Relaxed structures: P3N5

A uniaxial stress strained P3N5 along [001]. Positive strain is tensile. The atoms and the rest of the lattice relaxed, so that the only stress is the imposed one.

P3N5 (Imm2), relaxed in optB88-vdW (CP2K):
{"group": "Imm2", "cell": {"a": 2.642, "b": 12.955, "c": 4.409}, "sites": [["N", "2b", 0, 0.5, 0.0111], ["N", "4d", 0, 0.1041, 0.0849], ["N", "4d", 0, 0.2224, 0.7205], ["P", "2a", 0, 0, 0.3122], ["P", "4d", 0, 0.3188, 0.4507]]}

P3N5 (Imm2), -1.2% uniaxial strain along [001], relaxed in PBEsol (VASP):
{"group": "Imm2", "cell": {"a": 2.619, "b": 12.931, "c": 4.357}, "sites": [["N", "2b", 0, 0.5, 0.0141], ["N", "4d", 0, 0.104, 0.0843], ["N", "4d", 0, 0.2229, 0.7202], ["P", "2a", 0, 0, 0.3105], ["P", "4d", 0, 0.3187, 0.4508]]}

P3N5 (Imm2), -1.2% uniaxial strain along [001], relaxed in optB88-vdW (CP2K):
{"group": "Imm2", "cell": {"a": 2.643, "b": 12.98, "c": 4.356}, "sites": [["N", "2a", 0, 0, 0.0165], ["N", "4d", 0, 0.2784, 0.7164], ["N", "4d", 0, 0.3959, 0.0865], ["P", "2b", 0, 0.5, 0.315], ["P", "4d", 0, 0.1807, 0.449]]}

P3N5 (Imm2), -2.4% uniaxial strain along [001], relaxed in PBEsol (VASP):
{"group": "Imm2", "cell": {"a": 2.62, "b": 12.951, "c": 4.304}, "sites": [["N", "2b", 0, 0.5, 0.9804], ["N", "4d", 0, 0.1041, 0.9139], ["N", "4d", 0, 0.2221, 0.284], ["P", "2a", 0, 0, 0.6864], ["P", "4d", 0, 0.3192, 0.551]]}

P3N5 (Imm2), -2.4% uniaxial strain along [001], relaxed in optB88-vdW (CP2K):
{"group": "Imm2", "cell": {"a": 2.645, "b": 13.016, "c": 4.303}, "sites": [["N", "2a", 0, 0, 0.9791], ["N", "4d", 0, 0.279, 0.287], ["N", "4d", 0, 0.3958, 0.9121], ["P", "2b", 0, 0.5, 0.6827], ["P", "4d", 0, 0.1803, 0.5523]]}

P3N5 (Imm2), -3.6% uniaxial strain along [001], relaxed in PBEsol (VASP):
{"group": "Imm2", "cell": {"a": 2.622, "b": 12.976, "c": 4.251}, "sites": [["N", "2a", 0, 0, 0.975], ["N", "4d", 0, 0.2786, 0.288], ["N", "4d", 0, 0.3959, 0.9122], ["P", "2b", 0, 0.5, 0.6835], ["P", "4d", 0, 0.1804, 0.5528]]}

P3N5 (Imm2), -3.6% uniaxial strain along [001], relaxed in optB88-vdW (CP2K):
{"group": "Imm2", "cell": {"a": 2.646, "b": 13.049, "c": 4.251}, "sites": [["N", "2a", 0, 0, 0.0257], ["N", "4d", 0, 0.2797, 0.7092], ["N", "4d", 0, 0.3958, 0.0895], ["P", "2b", 0, 0.5, 0.3197], ["P", "4d", 0, 0.18, 0.4462]]}

P3N5 (Imm2), -3.6% uniaxial strain along [001], other dimensions held, relaxed in PBEsol (VASP):
{"group": "Imm2", "cell": {"a": 2.618, "b": 12.914, "c": 4.251}, "sites": [["N", "2a", 0, 0, 0.9726], ["N", "4d", 0, 0.2791, 0.2898], ["N", "4d", 0, 0.3959, 0.9115], ["P", "2b", 0, 0.5, 0.6816], ["P", "4d", 0, 0.1802, 0.5539]]}

P3N5 (Imm2), -3.6% uniaxial strain along [001], other dimensions held, relaxed in optB88-vdW (CP2K):
{"group": "Imm2", "cell": {"a": 2.642, "b": 12.956, "c": 4.251}, "sites": [["N", "2b", 0, 0.5, 0.0289], ["N", "4d", 0, 0.1043, 0.0906], ["N", "4d", 0, 0.2197, 0.7067], ["P", "2a", 0, 0, 0.3224], ["P", "4d", 0, 0.3203, 0.4447]]}
